Relaxed structures: NaAuO2

A uniaxial stress strained NaAuO2 along [010]. Positive strain is tensile. Indices refer to the conventional cell of the ordered crystal (Cmcm). The atoms and the rest of the lattice relaxed, so that the only stress is the imposed one.

NaAuO2 (Cmcm), relaxed in PBEsol (VASP):
{"group": "Cmcm", "cell": {"a": 3.599, "b": 11.223, "c": 5.887}, "sites": [["Au", "4c", 0, 0.0034, 0.25], ["Na", "4c", 0, 0.2851, 0.25], ["O", "8f", 0, 0.1211, 0.5067]]}

NaAuO2 (Cmcm), relaxed in AM05 (SIESTA):
{"group": "Cmcm", "cell": {"a": 3.708, "b": 11.307, "c": 5.925}, "sites": [["Au", "4c", 0, 0.0036, 0.75], ["Na", "4c", 0, 0.2874, 0.75], ["O", "8f", 0, 0.1212, 0.0072]]}

NaAuO2 (Cmcm), +1% uniaxial strain along [010], relaxed in PBEsol (VASP):
{"group": "Cmcm", "cell": {"a": 3.58, "b": 11.336, "c": 5.876}, "sites": [["Au", "4c", 0, 0.0033, 0.75], ["Na", "4c", 0, 0.2848, 0.75], ["O", "8f", 0, 0.1203, 0.0065]]}

NaAuO2 (Cmcm), +1% uniaxial strain along [010], relaxed in AM05 (SIESTA):
{"group": "Cmcm", "cell": {"a": 3.686, "b": 11.423, "c": 5.916}, "sites": [["Au", "4c", 0, 0.0035, 0.75], ["Na", "4c", 0, 0.2869, 0.75], ["O", "8f", 0, 0.1204, 0.007]]}

NaAuO2 (Cmcm), +2% uniaxial strain along [010], relaxed in PBEsol (VASP):
{"group": "Cmcm", "cell": {"a": 3.562, "b": 11.448, "c": 5.866}, "sites": [["Au", "4c", 0, 0.0031, 0.25], ["Na", "4c", 0, 0.2847, 0.25], ["O", "8f", 0, 0.1196, 0.5064]]}

NaAuO2 (Cmcm), +2% uniaxial strain along [010], relaxed in AM05 (SIESTA):
{"group": "Cmcm", "cell": {"a": 3.668, "b": 11.536, "c": 5.907}, "sites": [["Au", "4c", 0, 0.0034, 0.75], ["Na", "4c", 0, 0.2869, 0.75], ["O", "8f", 0, 0.1196, 0.0069]]}

NaAuO2 (Cmcm), +3% uniaxial strain along [010], relaxed in PBEsol (VASP):
{"group": "Cmcm", "cell": {"a": 3.547, "b": 11.56, "c": 5.855}, "sites": [["Au", "4c", 0, 0.0031, 0.75], ["Na", "4c", 0, 0.2847, 0.75], ["O", "8f", 0, 0.1188, 0.0063]]}

NaAuO2 (Cmcm), +3% uniaxial strain along [010], relaxed in AM05 (SIESTA):
{"group": "Cmcm", "cell": {"a": 3.653, "b": 11.649, "c": 5.899}, "sites": [["Au", "4c", 0, 0.0033, 0.25], ["Na", "4c", 0, 0.2868, 0.25], ["O", "8f", 0, 0.1188, 0.5069]]}

NaAuO2 (Cmcm), +3% uniaxial strain along [010], other dimensions held, relaxed in PBEsol (VASP):
{"group": "Cmcm", "cell": {"a": 3.599, "b": 11.56, "c": 5.887}, "sites": [["Au", "4c", 0, 0.003, 0.25], ["Na", "4c", 0, 0.2853, 0.25], ["O", "8f", 0, 0.1183, 0.5062]]}

NaAuO2 (Cmcm), +3% uniaxial strain along [010], other dimensions held, relaxed in AM05 (SIESTA):
{"group": "Cmcm", "cell": {"a": 3.706, "b": 11.649, "c": 5.925}, "sites": [["Au", "4c", 0, 0.0033, 0.75], ["Na", "4c", 0, 0.2874, 0.75], ["O", "8f", 0, 0.1184, 0.0067]]}
